Relaxed structures: Co5Cu

The amount of Ni in Co5Cu was varied, by putting it in place of one Cu atom in cells of 36 and 24 atoms. In each cell the atoms and the lattice relaxed.

Ni substituting for Cu in Co5Cu (P-62m), 16.7% Ni, spin-polarized, relaxed in PBEsol (VASP):
{"group": "P-6m2", "cell": {"a": 7.38, "c": 7.991}, "sites": [["Co", "6l", 0.0004, 0.3317, 0], ["Co", "6m", 0.333, 0.0001, 0.5], ["Co", "6n", 0.2212, 0.4424, 0.2502], ["Co", "6n", 0.2237, 0.1118, 0.2479], ["Co", "6n", 0.5547, 0.1093, 0.2497], ["Cu", "1b", 0, 0, 0.5], ["Cu", "1c", "1/3", "2/3", 0], ["Cu", "1d", "1/3", "2/3", 0.5], ["Cu", "1e", "2/3", "1/3", 0], ["Cu", "1f", "2/3", "1/3", 0.5], ["Ni", "1a", 0, 0, 0]]}

Ni substituting for Cu in Co5Cu (P-62m), 25% Ni, spin-polarized, relaxed in PBEsol (VASP):
{"group": "Fmm2", "cell": {"a": 7.978, "b": 14.758, "c": 8.52}, "sites": [["Co", "8b", 0.25, 0.25, 0.0817], ["Co", "8c", 0, 0.0826, 0.249], ["Co", "8c", 0, 0.0829, 0.7512], ["Co", "8c", 0, 0.1658, 0.9998], ["Co", "8c", 0, 0.1665, 0.5001], ["Co", "8d", 0.2477, 0, 0.8325], ["Co", "16e", 0.2481, 0.0838, 0.084], ["Co", "16e", 0.2496, 0.1658, 0.3339], ["Cu", "4a", 0, 0, 0.5], ["Cu", "8c", 0, 0.2499, 0.75], ["Ni", "4a", 0, 0, 0.0001]]}
